Crystal record: Mo5Ir4Rh (P4/mmm)

The starting structure is a calculated one from the Alexandria database (agm006119718).

Structure relaxed by r2SCAN in our DFT code. Also run on that structure: the hybrid HSE06 (our DFT code). Relaxed separately: PBEsol (our DFT code) and the machine-learned potential PET-OMAD-S.

Computing times, on virtual CPUs of a shared AMD EPYC server
Method | k-points | One run
r2SCAN (our DFT code) | 12×12×2 | 95 s on 1 CPU
r2SCAN (VASP) | 12×12×2 | not given
PBEsol (our DFT code) | 12×12×2 | 62 s on 1 CPU
HSE06 (our DFT code) | 11×11×2 | 54 s on 8 CPUs
PET-OMAD-S | n/a | under 1 s on 1 CPU
PBEsol+DMFT (w2dynamics) | 12×12×2 | not given
One run is the wall time to compute the 10-atom cell from scratch, at fixed geometry with those k-points, plus any analysis of its bands, orbitals and charges, which differs between methods. DMFT's k-points and times are for primitive cells, which can have fewer atoms, and one run covers its bands and all the iterations of its loop.

HSE06 tends to make a metal's bands too wide and its moments too large, so a GGA is often nearer to measurement. The density of states is a broadened average over interpolated bands, and can be 20% or more from the value at the Fermi level itself.

Formation energy (eV/atom): r2SCAN gives −0.285, PBEsol gives −0.284, PET-OMAD-S gives −0.267
Volume per atom (Å³): r2SCAN gives 14.70, PBEsol gives 14.49, PET-OMAD-S gives 14.48
Bulk modulus (GPa): PBEsol gives 331, PET-OMAD-S gives 291
Density of states at E_F (states/eV per atom): r2SCAN gives 0.51, HSE06 gives 0.38, PBEsol gives 0.56
Shear modulus (GPa): PBEsol gives 184, PET-OMAD-S gives 162
Debye temperature from elasticity (K): PBEsol gives 468, PET-OMAD-S gives 440
Highest phonon at Γ (cm⁻¹): PBEsol gives 251, PET-OMAD-S gives 247

It has no band gap in r2SCAN, and the states at the Fermi level are mainly Mo d and Ir d. It has none in HSE06 either. Dynamical mean-field theory (PBEsol+DMFT in w2dynamics; U = 3.2 eV and J = 0.53 eV on Mo d; U = 4.5 eV and J = 0.67 eV on Rh d) describes the paramagnet at 600 K. Such results depend on U and J. The paramagnet is a Fermi liquid. It has a mass enhancement of 1.1 and no large unscreened d moment.

At 0 K, PBEsol finds no imaginary vibration at the zone centre.

data_Mo5Ir4Rh
_symmetry_space_group_name_H-M 'P4/mmm'
_symmetry_Int_Tables_number 123
_cell_length_a 2.748
_cell_length_b 2.748
_cell_length_c 19.479
_cell_angle_alpha 90
_cell_angle_beta 90
_cell_angle_gamma 90
loop_
_atom_site_label
_atom_site_fract_x
_atom_site_fract_y
_atom_site_fract_z
Mo1 0 0 0
Mo2 0 0 0.2003
Mo3 0 0 0.4004
Rh1 0.5 0.5 0.5
Ir1 0.5 0.5 0.1002
Ir2 0.5 0.5 0.3007